Relaxed structures: ZnAl2O4

In ZnAl2O4, a fraction x of the Zn atoms was replaced by Cu. Every composition used one cell of 14 atoms with 2 of these sites, and the atoms and the lattice relaxed.

ZnAl2O4 (Fd-3m), relaxed in r2SCAN (VASP):
{"group": "Fd-3m", "origin": 2, "cell": {"a": 8.081}, "sites": [["Al", "16d", 0, 0, 0.5], ["O", "32e", 0.0143, 0.0143, 0.7357], ["Zn", "8a", 0.125, 0.125, 0.125]]}

ZnCuAl4O8 (F-43m), spin-polarized, relaxed in r2SCAN (VASP):
{"group": "F-43m", "cell": {"a": 8.078}, "sites": [["Al", "16e", 0.1253, 0.1253, 0.8747], ["Cu", "4c", 0.25, 0.25, 0.25], ["O", "16e", 0.1105, 0.1105, 0.1105], ["O", "16e", 0.1393, 0.1393, 0.6393], ["Zn", "4b", 0, 0, 0.5]]}
